Relaxed structures: VFe5S8

Hydrostatic pressure was applied to VFe5S8. The atoms and the lattice relaxed at each pressure.

VFe5S8 (Pm), relaxed in PBEsol (GPAW):
{"group": "Pm", "cell": {"a": 8.507, "b": 3.206, "c": 8.638, "beta": 118.05}, "sites": [["Fe", "1a", 0.1177, 0, 0.5599], ["Fe", "1a", 0.4294, 0, 0.5504], ["Fe", "1b", 0.4659, 0.5, 0.1406], ["Fe", "1b", 0.6689, 0.5, 0.5375], ["Fe", "1b", 0.8734, 0.5, 0.3299], ["S", "1a", 0.0177, 0, 0.2841], ["S", "1a", 0.2711, 0, 0.0018], ["S", "1a", 0.6677, 0, 0.3324], ["S", "1a", 0.7089, 0, 0.7217], ["S", "1b", 0.3242, 0.5, 0.6556], ["S", "1b", 0.375, 0.5, 0.3505], ["S", "1b", 0.6592, 0.5, 0.0327], ["S", "1b", 0.9717, 0.5, 0.6207], ["V", "1a", 0.4492, 0, 0.8824]]}

VFe5S8 (Pm), at 5 GPa, relaxed in r2SCAN (VASP):
{"group": "Pm", "cell": {"a": 8.477, "b": 3.189, "c": 8.594, "beta": 118.53}, "sites": [["Fe", "1a", 0.1164, 0, 0.5573], ["Fe", "1a", 0.4355, 0, 0.5544], ["Fe", "1b", 0.4615, 0.5, 0.1417], ["Fe", "1b", 0.6777, 0.5, 0.5442], ["Fe", "1b", 0.871, 0.5, 0.3224], ["S", "1a", 0.0183, 0, 0.2798], ["S", "1a", 0.2631, 0, 0.9982], ["S", "1a", 0.6675, 0, 0.3332], ["S", "1a", 0.7164, 0, 0.7295], ["S", "1b", 0.3255, 0.5, 0.6542], ["S", "1b", 0.3782, 0.5, 0.3537], ["S", "1b", 0.653, 0.5, 0.0317], ["S", "1b", 0.9732, 0.5, 0.6181], ["V", "1a", 0.4428, 0, 0.8815]]}

VFe5S8 (Pm), at 5 GPa, relaxed in PBEsol (GPAW):
{"group": "Pm", "cell": {"a": 8.309, "b": 3.181, "c": 8.451, "beta": 118.31}, "sites": [["Fe", "1a", 0.1187, 0, 0.5584], ["Fe", "1a", 0.4329, 0, 0.5529], ["Fe", "1b", 0.461, 0.5, 0.1385], ["Fe", "1b", 0.6728, 0.5, 0.541], ["Fe", "1b", 0.8736, 0.5, 0.3282], ["S", "1a", 0.0192, 0, 0.2769], ["S", "1a", 0.2589, 0, 0.9981], ["S", "1a", 0.6676, 0, 0.3325], ["S", "1a", 0.7186, 0, 0.7316], ["S", "1b", 0.3254, 0.5, 0.6551], ["S", "1b", 0.3687, 0.5, 0.3473], ["S", "1b", 0.6614, 0.5, 0.0299], ["S", "1b", 0.976, 0.5, 0.6277], ["V", "1a", 0.4453, 0, 0.882]]}

VFe5S8 (Pm), at 10 GPa, relaxed in r2SCAN (VASP):
{"group": "Pm", "cell": {"a": 8.313, "b": 3.162, "c": 8.443, "beta": 118.68}, "sites": [["Fe", "1a", 0.1175, 0, 0.5546], ["Fe", "1a", 0.4386, 0, 0.5572], ["Fe", "1b", 0.4573, 0.5, 0.1402], ["Fe", "1b", 0.6808, 0.5, 0.5477], ["Fe", "1b", 0.8718, 0.5, 0.3204], ["S", "1a", 0.0195, 0, 0.2728], ["S", "1a", 0.253, 0, 0.996], ["S", "1a", 0.6675, 0, 0.3336], ["S", "1a", 0.7245, 0, 0.7382], ["S", "1b", 0.3263, 0.5, 0.654], ["S", "1b", 0.3739, 0.5, 0.3521], ["S", "1b", 0.6538, 0.5, 0.0296], ["S", "1b", 0.9765, 0.5, 0.6221], ["V", "1a", 0.439, 0, 0.8814]]}

VFe5S8 (Pm), at 10 GPa, relaxed in PBEsol (GPAW):
{"group": "Pm", "cell": {"a": 8.157, "b": 3.157, "c": 8.3, "beta": 118.44}, "sites": [["Fe", "1a", 0.1191, 0, 0.5566], ["Fe", "1a", 0.4361, 0, 0.555], ["Fe", "1b", 0.4584, 0.5, 0.1377], ["Fe", "1b", 0.675, 0.5, 0.5423], ["Fe", "1b", 0.8732, 0.5, 0.3273], ["S", "1a", 0.0193, 0, 0.2706], ["S", "1a", 0.2499, 0, 0.9967], ["S", "1a", 0.6676, 0, 0.3325], ["S", "1a", 0.7264, 0, 0.7388], ["S", "1b", 0.3263, 0.5, 0.6549], ["S", "1b", 0.3626, 0.5, 0.3446], ["S", "1b", 0.6637, 0.5, 0.0265], ["S", "1b", 0.9802, 0.5, 0.6342], ["V", "1a", 0.4421, 0, 0.8824]]}

VFe5S8 (Pm), at 20 GPa, relaxed in r2SCAN (VASP):
{"group": "Pm", "cell": {"a": 8.081, "b": 3.115, "c": 8.219, "beta": 118.91}, "sites": [["Fe", "1a", 0.1185, 0, 0.5505], ["Fe", "1a", 0.4435, 0, 0.5611], ["Fe", "1b", 0.4521, 0.5, 0.1383], ["Fe", "1b", 0.6851, 0.5, 0.5523], ["Fe", "1b", 0.8725, 0.5, 0.318], ["S", "1a", 0.0204, 0, 0.2622], ["S", "1a", 0.2384, 0, 0.9935], ["S", "1a", 0.6675, 0, 0.3339], ["S", "1a", 0.7364, 0, 0.7511], ["S", "1b", 0.3276, 0.5, 0.6536], ["S", "1b", 0.3667, 0.5, 0.3493], ["S", "1b", 0.6557, 0.5, 0.0254], ["S", "1b", 0.9821, 0.5, 0.629], ["V", "1a", 0.4334, 0, 0.8819]]}

VFe5S8 (Pm), at 20 GPa, relaxed in PBEsol (GPAW):
{"group": "Pm", "cell": {"a": 7.928, "b": 3.119, "c": 8.064, "beta": 118.63}, "sites": [["Fe", "1a", 0.1189, 0, 0.5549], ["Fe", "1a", 0.4394, 0, 0.5564], ["Fe", "1b", 0.4586, 0.5, 0.1397], ["Fe", "1b", 0.6762, 0.5, 0.5397], ["Fe", "1b", 0.8709, 0.5, 0.3274], ["S", "1a", 0.0178, 0, 0.2614], ["S", "1a", 0.2388, 0, 0.9965], ["S", "1a", 0.6675, 0, 0.332], ["S", "1a", 0.7367, 0, 0.7475], ["S", "1b", 0.3276, 0.5, 0.6553], ["S", "1b", 0.3502, 0.5, 0.3388], ["S", "1b", 0.6706, 0.5, 0.0194], ["S", "1b", 0.9874, 0.5, 0.6468], ["V", "1a", 0.4394, 0, 0.8842]]}
